Relaxed structures: Sc2AgGa

In Sc2AgGa, one Ga atom in 8 was replaced by Pt or Pb. All runs used one cell of 32 atoms, in which the atoms and the lattice relaxed.

Sc2AgGa (Fm-3m), relaxed in r2SCAN:
{"group": "Fm-3m", "cell": {"a": 6.771}, "sites": [["Ag", "4a", 0, 0, 0], ["Ga", "4b", 0, 0, 0.5], ["Sc", "8c", 0.25, 0.25, 0.25]]}

Sc2AgGa (Fm-3m), relaxed in PBEsol:
{"group": "Fm-3m", "cell": {"a": 6.712}, "sites": [["Ag", "4a", 0, 0, 0], ["Ga", "4b", 0, 0, 0.5], ["Sc", "8c", 0.25, 0.25, 0.25]]}

Sc2AgGa (Fm-3m), relaxed in HISS:
{"group": "Fm-3m", "cell": {"a": 6.784}, "sites": [["Ag", "4a", 0, 0, 0], ["Ga", "4b", 0, 0, 0.5], ["Sc", "8c", 0.25, 0.25, 0.25]]}

Sc2AgGa (Fm-3m), relaxed in HSE06:
{"group": "Fm-3m", "cell": {"a": 6.794}, "sites": [["Ag", "4a", 0, 0, 0], ["Ga", "4b", 0, 0, 0.5], ["Sc", "8c", 0.25, 0.25, 0.25]]}

Pt substituting for Ga in Sc2AgGa (Fm-3m), 1 in 8, relaxed in r2SCAN:
{"group": "Fm-3m", "cell": {"a": 13.522}, "sites": [["Ag", "8c", 0.25, 0.25, 0.25], ["Ag", "24e", 0, 0, 0.2468], ["Ga", "4a", 0, 0, 0], ["Ga", "24d", 0, 0.25, 0.25], ["Pt", "4b", 0, 0, 0.5], ["Sc", "32f", 0.122, 0.122, 0.378], ["Sc", "32f", 0.1256, 0.1256, 0.1256]]}

Pt substituting for Ga in Sc2AgGa (Fm-3m), 1 in 8, relaxed in PBEsol:
{"group": "Fm-3m", "cell": {"a": 13.403}, "sites": [["Ag", "8c", 0.25, 0.25, 0.25], ["Ag", "24e", 0, 0, 0.2462], ["Ga", "4a", 0, 0, 0], ["Ga", "24d", 0, 0.25, 0.25], ["Pt", "4b", 0, 0, 0.5], ["Sc", "32f", 0.1221, 0.1221, 0.3779], ["Sc", "32f", 0.1257, 0.1257, 0.1257]]}

Pt substituting for Ga in Sc2AgGa (Fm-3m), 1 in 8, relaxed in HISS:
{"group": "Fm-3m", "cell": {"a": 13.551}, "sites": [["Ag", "8c", 0.25, 0.25, 0.25], ["Ag", "24e", 0, 0, 0.2487], ["Ga", "4a", 0, 0, 0], ["Ga", "24d", 0, 0.25, 0.25], ["Pt", "4b", 0, 0, 0.5], ["Sc", "32f", 0.1219, 0.1219, 0.3781], ["Sc", "32f", 0.1255, 0.1255, 0.1255]]}

Pt substituting for Ga in Sc2AgGa (Fm-3m), 1 in 8, relaxed in HSE06:
{"group": "Fm-3m", "cell": {"a": 13.568}, "sites": [["Ag", "8c", 0.25, 0.25, 0.25], ["Ag", "24e", 0, 0, 0.2478], ["Ga", "4a", 0, 0, 0], ["Ga", "24d", 0, 0.25, 0.25], ["Pt", "4b", 0, 0, 0.5], ["Sc", "32f", 0.1217, 0.1217, 0.3783], ["Sc", "32f", 0.1256, 0.1256, 0.1256]]}

Pb substituting for Ga in Sc2AgGa (Fm-3m), 1 in 8, relaxed in r2SCAN:
{"group": "Fm-3m", "cell": {"a": 13.614}, "sites": [["Ag", "8c", 0.25, 0.25, 0.25], ["Ag", "24e", 0, 0, 0.2474], ["Ga", "4a", 0, 0, 0], ["Ga", "24d", 0, 0.25, 0.25], ["Pb", "4b", 0, 0, 0.5], ["Sc", "32f", 0.1246, 0.1246, 0.1246], ["Sc", "32f", 0.1288, 0.1288, 0.3712]]}

Pb substituting for Ga in Sc2AgGa (Fm-3m), 1 in 8, relaxed in PBEsol:
{"group": "Fm-3m", "cell": {"a": 13.494}, "sites": [["Ag", "8c", 0.25, 0.25, 0.25], ["Ag", "24e", 0, 0, 0.2477], ["Ga", "4a", 0, 0, 0], ["Ga", "24d", 0, 0.25, 0.25], ["Pb", "4b", 0, 0, 0.5], ["Sc", "32f", 0.1245, 0.1245, 0.1245], ["Sc", "32f", 0.1288, 0.1288, 0.3712]]}

Pb substituting for Ga in Sc2AgGa (Fm-3m), 1 in 8, relaxed in HISS:
{"group": "Fm-3m", "cell": {"a": 13.635}, "sites": [["Ag", "8c", 0.25, 0.25, 0.25], ["Ag", "24e", 0, 0, 0.2479], ["Ga", "4a", 0, 0, 0], ["Ga", "24d", 0, 0.25, 0.25], ["Pb", "4b", 0, 0, 0.5], ["Sc", "32f", 0.1247, 0.1247, 0.1247], ["Sc", "32f", 0.1287, 0.1287, 0.3713]]}

Pb substituting for Ga in Sc2AgGa (Fm-3m), 1 in 8, relaxed in HSE06:
{"group": "Fm-3m", "cell": {"a": 13.655}, "sites": [["Ag", "8c", 0.25, 0.25, 0.25], ["Ag", "24e", 0, 0, 0.2477], ["Ga", "4a", 0, 0, 0], ["Ga", "24d", 0, 0.25, 0.25], ["Pb", "4b", 0, 0, 0.5], ["Sc", "32f", 0.1247, 0.1247, 0.1247], ["Sc", "32f", 0.1287, 0.1287, 0.3713]]}
